Relaxed structures: Ni5Zn2Al3

Biaxial strain was applied to Ni5Zn2Al3 in the (100) plane. Positive strain is tensile. The atoms and the rest of the lattice relaxed, so that the only stress is the imposed one.

Ni5Zn2Al3 (P4/mmm), -1% biaxial strain in the (100) plane, relaxed in PBE (VASP):
{"group": "Pmmm", "cell": {"a": 2.835, "b": 2.911, "c": 14.625}, "sites": [["Al", "1h", 0.5, 0.5, 0.5], ["Al", "2t", 0.5, 0.5, 0.3003], ["Ni", "1a", 0, 0, 0], ["Ni", "2q", 0, 0, 0.204], ["Ni", "2q", 0, 0, 0.4004], ["Zn", "2t", 0.5, 0.5, 0.1004]]}

Ni5Zn2Al3 (P4/mmm), +1% biaxial strain in the (100) plane, relaxed in PBE (VASP):
{"group": "Pmmm", "cell": {"a": 2.821, "b": 2.892, "c": 14.921}, "sites": [["Al", "1h", 0.5, 0.5, 0.5], ["Al", "2t", 0.5, 0.5, 0.3009], ["Ni", "1a", 0, 0, 0], ["Ni", "2q", 0, 0, 0.205], ["Ni", "2q", 0, 0, 0.4008], ["Zn", "2t", 0.5, 0.5, 0.1008]]}

Ni5Zn2Al3 (P4/mmm), +2% biaxial strain in the (100) plane, relaxed in PBE (VASP):
{"group": "Pmmm", "cell": {"a": 2.787, "b": 2.921, "c": 15.068}, "sites": [["Al", "1h", 0.5, 0.5, 0.5], ["Al", "2t", 0.5, 0.5, 0.3012], ["Ni", "1a", 0, 0, 0], ["Ni", "2q", 0, 0, 0.2055], ["Ni", "2q", 0, 0, 0.4009], ["Zn", "2t", 0.5, 0.5, 0.101]]}

Ni5Zn2Al3 (P4/mmm), +2% biaxial strain in the (100) plane, other dimensions held, relaxed in PBE (VASP):
{"group": "Pmmm", "cell": {"a": 2.864, "b": 2.921, "c": 15.068}, "sites": [["Al", "1h", 0.5, 0.5, 0.5], ["Al", "2t", 0.5, 0.5, 0.3012], ["Ni", "1a", 0, 0, 0], ["Ni", "2q", 0, 0, 0.2059], ["Ni", "2q", 0, 0, 0.4011], ["Zn", "2t", 0.5, 0.5, 0.1011]]}
